Relaxed structures: GaBPSb

Biaxial strain was applied to GaBPSb in the (10-10) plane. Positive strain is tensile. Indices refer to the conventional cell of the ordered crystal (P3m1). The atoms and the rest of the lattice relaxed, so that the only stress is the imposed one.

GaBPSb (P3m1), relaxed in PBEsol+D3(BJ) (GPAW):
{"group": "P3m1", "cell": {"a": 3.716, "c": 6.234}, "sites": [["B", "1a", 0, 0, 0.0238], ["Ga", "1b", "1/3", "2/3", 0.4834], ["P", "1a", 0, 0, 0.3397], ["Sb", "1b", "1/3", "2/3", 0.901]]}

GaBPSb (P3m1), -1.6% biaxial strain in the (10-10) plane, relaxed in LDA (VASP):
{"group": "Cm", "cell": {"a": 6.481, "b": 3.657, "c": 6.125, "beta": 90.06}, "sites": [["B", "2a", 0.1672, 0.5, 0.0242], ["Ga", "2a", 0.4992, 0.5, 0.4807], ["P", "2a", 0.1684, 0.5, 0.3433], ["Sb", "2a", 0.4985, 0.5, 0.8998]]}

GaBPSb (P3m1), -0.8% biaxial strain in the (10-10) plane, relaxed in LDA (VASP):
{"group": "Cm", "cell": {"a": 6.459, "b": 3.687, "c": 6.174, "beta": 90.03}, "sites": [["B", "2a", 0.167, 0.5, 0.0248], ["Ga", "2a", 0.4996, 0.5, 0.4807], ["P", "2a", 0.1675, 0.5, 0.3427], ["Sb", "2a", 0.4993, 0.5, 0.8998]]}

GaBPSb (P3m1), +0.8% biaxial strain in the (10-10) plane, relaxed in LDA (VASP):
{"group": "Cm", "cell": {"a": 6.417, "b": 3.747, "c": 6.274, "beta": 90.03}, "sites": [["B", "2a", 0.3336, 0, 0.026], ["Ga", "2a", 0.4996, 0.5, 0.4805], ["P", "2a", 0.3341, 0, 0.3415], ["Sb", "2a", 0.4993, 0.5, 0.9]]}

GaBPSb (P3m1), +1.6% biaxial strain in the (10-10) plane, relaxed in LDA (VASP):
{"group": "Cm", "cell": {"a": 6.398, "b": 3.776, "c": 6.324, "beta": 90.06}, "sites": [["B", "2a", 0.3338, 0, 0.0265], ["Ga", "2a", 0.4992, 0.5, 0.4803], ["P", "2a", 0.3349, 0, 0.341], ["Sb", "2a", 0.4987, 0.5, 0.9002]]}

GaBPSb (P3m1), +1.6% biaxial strain in the (10-10) plane, relaxed in PBEsol+D3(BJ) (GPAW):
{"group": "Cm", "cell": {"a": 6.394, "b": 3.775, "c": 6.334, "beta": 90.07}, "sites": [["B", "2a", 0.3338, 0, 0.0251], ["Ga", "2a", 0.4992, 0.5, 0.483], ["P", "2a", 0.3351, 0, 0.3387], ["Sb", "2a", 0.4986, 0.5, 0.9012]]}

GaBPSb (P3m1), +1.6% biaxial strain in the (10-10) plane, other dimensions held, relaxed in LDA (VASP):
{"group": "Cm", "cell": {"a": 6.438, "b": 3.776, "c": 6.324, "beta": 90.0}, "sites": [["B", "2a", 0.3337, 0, 0.0264], ["Ga", "2a", 0.4994, 0.5, 0.48], ["P", "2a", 0.3344, 0, 0.3412], ["Sb", "2a", 0.4992, 0.5, 0.9004]]}
